Crystal record: La4Ag3Au3 (Amm2)

La4Ag3Au3 was modelled from La2Au3 (Cmcm) by replacing 50% of the Au by Ag in an ordered pattern.

We optimised the atoms and lattice with plane-wave r2SCAN in our DFT code, keeping the symmetry. For comparison we relaxed it with the hybrid HSE06 (our DFT code) and PBEsol (our DFT code).

Computing times, on virtual CPUs of a shared AMD EPYC server
Method | k-points | One run
r2SCAN (our DFT code) | 8×7×8 | 2.5 min on 2 CPUs
PBEsol (our DFT code) | 8×7×8 | 2.6 min on 1 CPU
r2SCAN+SOC (our DFT code) | 8×7×8 | 2.2 min on 8 CPUs
HSE06 (our DFT code) | 8×7×8 | 1.7 min on 16 CPUs
One run is the wall time to compute the 10-atom cell from scratch, at fixed geometry with those k-points, plus any analysis of its bands, orbitals and charges, which differs between methods.

HSE06 tends to make a metal's bands too wide and its moments too large, so a GGA is often nearer to measurement. The density of states is a broadened average over interpolated bands, and can be 20% or more from the value at the Fermi level itself.

The crystal is orthorhombic (Amm2). Its primitive cell in extended XYZ format, in Å:
10
Lattice="3.8501 0 0 0 0 4.7158 1.9251 -14.384 0" pbc="T T T"
La 1.925 -12.375 3.537
La 3.85 -2.071 1.179
La 3.85 -5.839 3.537
La 1.925 -8.528 1.179
Au 1.925 -3.417 3.537
Au 3.85 -13.704 1.179
Au 3.85 -9.273 3.537
Ag 3.85 -10.978 1.179
Ag 1.925 -0.691 3.537
Ag 1.925 -5.044 1.179

Formation energy (eV/atom): r2SCAN gives −0.594, HSE06 gives −0.560, PBEsol gives −0.521
Volume per atom (Å³): r2SCAN gives 26.12, HSE06 gives 26.36, PBEsol gives 24.89
Bulk modulus (GPa): r2SCAN gives 63, PBEsol gives 63
Density of states within 0.4 eV of E_F (states/eV per atom): r2SCAN gives 0.76, HSE06 gives 0.65, PBEsol gives 0.80
Shear modulus (GPa): r2SCAN gives 13, PBEsol gives 16
Debye temperature from elasticity (K): r2SCAN gives 134, PBEsol gives 145

It has no band gap in r2SCAN. It has none in HSE06 either. GAM in the program VASP disagrees on the formation energy, giving −0.322 eV/atom.

At 0 K, PBEsol finds no imaginary vibration at the zone centre. Its r2SCAN energy of mixing from La2Au3 and La2Ag3 in the Cmcm structure is −13 meV/atom.